Crystal record: Ge3Sb4 (Fd-3m)

This crystal was modelled from Ge3N4 (Fd-3m) by replacing N by Sb.

How was it computed?
The geometry is from PBE (420 eV cutoff) under symmetry constraints. Values from the machine-learned potential PET-OMAD-S and r2SCAN follow a separate relaxation.

Computing times, on virtual CPUs of a shared Intel Xeon (Granite Rapids) server
Method | k-points | One run
PBE | 5×5×5 | 77 s on 1 CPU
r2SCAN | 5×5×5 | 95 s on 1 CPU
HSE06 | 3×3×3 | 3.7 min on 2 CPUs
PET-OMAD-S | n/a | under 1 s on 1 CPU
One run is the wall time to compute the 14-atom cell from scratch, at fixed geometry with those k-points, plus any analysis of its bands, orbitals and charges, which differs between methods.

A machine-learned potential finds that this structure, once disturbed, distorts and gains at least 119 meV per atom. The density of states is a broadened average over interpolated bands, and can be 20% or more from the value at the Fermi level itself.

Where are the atoms?
The crystal is cubic (Fd-3m). Its primitive cell in extended XYZ format, in Å:
14
Lattice="0 5.9025 5.9025 5.9025 0 5.9025 5.9025 5.9025 0" pbc="T T T"
Sb 7.297 10.411 7.297
Sb 7.459 7.459 4.346
Sb 4.346 4.346 4.346
Sb 4.346 7.459 7.459
Sb 10.411 10.411 10.411
Sb 10.411 7.297 7.297
Sb 7.459 4.346 7.459
Sb 7.297 7.297 10.411
Ge 1.476 1.476 1.476
Ge 1.476 4.427 4.427
Ge 4.427 4.427 1.476
Ge 4.427 1.476 4.427
Ge 5.903 5.903 5.903
Ge 8.854 8.854 8.854

What does the calculation predict?
Formation energy (eV/atom): PBE gives 0.297, PET-OMAD-S gives 0.316, r2SCAN gives 0.355
Volume per atom (Å³): PBE gives 29.38, PET-OMAD-S gives 28.09, r2SCAN gives 28.52
Density of states within 0.4 eV of E_F (states/eV per atom): PBE gives 0.69, r2SCAN gives 0.64
Highest phonon at Γ (cm⁻¹): PBE gives 175, PET-OMAD-S gives 185, r2SCAN gives 183

It has no band gap in PBE, and the states at the Fermi level are mainly Sb p.

What is known of its stability?
At 0 K, PBE finds it unstable, with imaginary vibration at the zone centre (down to 43i cm⁻¹). In PBE it is unstable against its elements.